Relaxed structures: TiB

Shear strain was applied to TiB between [001] and [010]. The strain is the decrease of the right angle between them, in hundredths of a radian. Only the atoms relaxed in the strained cells.

TiB (Pnma), +1.12% shear strain between [001] and [010], relaxed in PBEsol:
{"group": "P2_1/c", "cell": {"a": 3.033, "b": 6.06, "c": 5.42, "beta": 123.38}, "sites": [["B", "4e", 0.1503, 0.0302, 0.3998], ["Ti", "4e", 0.3727, 0.6774, 0.622]]}

TiB (Pnma), +2.25% shear strain between [001] and [010], relaxed in PBEsol:
{"group": "P2_1/c", "cell": {"a": 3.033, "b": 6.06, "c": 5.391, "beta": 122.93}, "sites": [["B", "4e", 0.1507, 0.0302, 0.3998], ["Ti", "4e", 0.3733, 0.6774, 0.622]]}

TiB (Pnma), +3.38% shear strain between [001] and [010], relaxed in PBEsol:
{"group": "P2_1/c", "cell": {"a": 3.033, "b": 6.06, "c": 5.363, "beta": 122.48}, "sites": [["B", "4e", 0.151, 0.0303, 0.3998], ["Ti", "4e", 0.3739, 0.6774, 0.6219]]}
